Computed properties of Co2WSiGe (Cmcm)

This crystal was built from Co2WSi2 (I4/mmm; itself made from HfNi2Si2 by substitution) by replacing 50% of the Si by Ge in an ordered pattern.

Structure relaxed by r2SCAN in our DFT code. Relaxed separately: the hybrid HSE06 (our DFT code) and PBEsol (our DFT code).

Computing times, on virtual CPUs of a shared AMD EPYC server
Method | k-points | One run
r2SCAN (our DFT code) | 7×6×7 | 67 s on 1 CPU
r2SCAN (GPAW) | 7×6×7 | not given
PBEsol (our DFT code) | 7×6×7 | 41 s on 1 CPU
r2SCAN+rVV10 (our DFT code) | 7×6×7 | 54 s on 1 CPU
HSE06 (our DFT code) | 7×6×7 | 62 s on 6 CPUs
One run is the wall time to compute the 10-atom cell from scratch, at fixed geometry with those k-points, plus any analysis of its bands, orbitals and charges, which differs between methods.

The properties listed below are for a state with no moment on Co. HSE06 tends to make a metal's bands too wide and its moments too large, so a GGA is often nearer to measurement. The density of states is a broadened average over interpolated bands, and can be 20% or more from the value at the Fermi level itself.

data_Co2WSiGe
_symmetry_space_group_name_H-M 'Cmcm'
_symmetry_Int_Tables_number 63
_cell_length_a 5.041
_cell_length_b 10.014
_cell_length_c 5.025
_cell_angle_alpha 90
_cell_angle_beta 90
_cell_angle_gamma 90
loop_
_atom_site_label
_atom_site_fract_x
_atom_site_fract_y
_atom_site_fract_z
Si1 0 0.3708 0.25
Ge1 0 0.1364 0.25
Co1 0.2543 0 0
W1 0 0.7456 0.25

Formation energy (eV/atom): r2SCAN gives 0.178, HSE06 gives 0.284, PBEsol gives −0.003
Volume per atom (Å³): r2SCAN gives 12.68, HSE06 gives 12.52, PBEsol gives 12.62
Bulk modulus (GPa): r2SCAN gives 227, HSE06 gives 238
Density of states within 0.4 eV of E_F (states/eV per atom): r2SCAN gives 0.69, HSE06 gives 0.44, PBEsol gives 0.78
Shear modulus (GPa): r2SCAN gives 59, HSE06 gives 74
Debye temperature from elasticity (K): r2SCAN gives 342, HSE06 gives 380

It has no band gap in r2SCAN, and the states at the Fermi level are mainly Co d and W d. It has none in HSE06 either. The machine-learned potential SevenNet-l3i5 has no result, as it relaxes the crystal to another structure.

At 0 K, PBEsol finds almost no stiffness against one strain, though BEEF-vdW in the program VASP finds no imaginary vibration at the zone centre. In r2SCAN it is unstable against its elements.